Relaxed structures: Sn2SSe

In Sn2SSe, every Sn atom was replaced by Ge or Pb. Each began in the structure of Sn2SSe, and the atoms and the lattice relaxed within its symmetry.

Sn2SSe (Pmmn), unstable to distortion according to a learned potential, relaxed in PBE (VASP):
{"group": "Pmmn", "origin": 2, "cell": {"a": 4.195, "b": 5.974, "c": 8.394}, "sites": [["S", "2b", 0.25, 0.75, 0.8755], ["Se", "2b", 0.25, 0.75, 0.3741], ["Sn", "2a", 0.25, 0.25, 0.3659], ["Sn", "2a", 0.25, 0.25, 0.8823]]}

Pb2SSe (Pmmn), held on the lattice of Sn2SSe, relaxed in PBE (VASP):
{"group": "Pmmn", "origin": 2, "cell": {"a": 4.194, "b": 5.974, "c": 8.394}, "sites": [["Pb", "2a", 0.25, 0.25, 0.3658], ["Pb", "2a", 0.25, 0.25, 0.8815], ["S", "2b", 0.25, 0.75, 0.877], ["Se", "2b", 0.25, 0.75, 0.3758]]}
